LaAu2B2 (I4/mmm)

LaAu2B2 was built from LaCo2B2 (I4/mmm) by replacing Co by Au.

How was it computed?
We optimised the atoms and lattice with plane-wave PBEsol, keeping the symmetry. For comparison we relaxed it with the machine-learned potential PET-OMat-S.

Computing times, on virtual CPUs of a shared Intel Xeon (Granite Rapids) server
Method | k-points | One run
PBEsol | 10×10×10 | 31 s on 1 CPU
r2SCAN+rVV10 | 10×10×10 | 80 s on 1 CPU
PET-OMat-S | n/a | under 1 s on 1 CPU
One run is the wall time to compute the 5-atom cell from scratch, at fixed geometry with those k-points, plus any analysis of its bands, orbitals and charges, which differs between methods.

The cell's proportions changed by 23% as it relaxed. A machine-learned potential finds that this structure, once disturbed, distorts and gains at least 42 meV per atom. The plasma energy is the unscreened one, from the bands' slopes on the Fermi surface, which was sampled on a fine grid of its own, and not on the k-mesh. It is not the plasmon's energy, which is shifted by transitions between bands. Among metals that have been measured, Drude fits to optical data mostly come within 10% of such values for simple and noble metals. They are up to about 40% lower for transition metals and their compounds, and lower still for strongly correlated ones. The mean over directions is a root mean square. Spin-orbit coupling can matter with Au: in tests on metals with 5d elements, it lowered the plasma energy by 5% typically and 17% at most. The product ρλ of resistivity and mean free path follows from the Fermi surface alone, which was sampled on a fine grid of its own, and not on the k-mesh. It assumes one mean free path λ for all electrons, and gives neither ρ nor λ by itself. The smaller it is, the less resistivity a thin film's or wire's surfaces add. As a guide to real films it is rough: among metals that have been measured, fits to resistivity against thickness match it for some, and are larger for most, at times tenfold. The mean over directions is a harmonic one. Spin-orbit coupling can matter with Au: in tests on W and Pt, it raised ρλ by 10 to 25%.

Where are the atoms?
The crystal is tetragonal (I4/mmm). Its primitive cell in extended XYZ format, in Å:
5
Lattice="0 -4.067 0 -4.067 0 0 2.0335 -2.0335 -4.6932" pbc="T T T"
B 0 -4.067 -3.869
B -2.034 -2.034 -0.824
Au -2.034 -4.067 -2.347
Au 0 -2.034 -2.347
La 0 0 0

What is known of its stability?
At 0 K, PBEsol finds it unstable against strain.

What does the calculation predict?
Method | Formation energy (eV/atom) | Volume per atom (Å³) | Drude plasma energy (mean over directions), in eV | Resistivity times mean free path, ρλ (mean over directions), in 10⁻¹⁶ Ω m²
PBEsol | −0.119 | 15.53 | 4.67 | 15.0
PET-OMat-S | −0.099 | 16.10 | n/a | n/a

It has no band gap in PBEsol.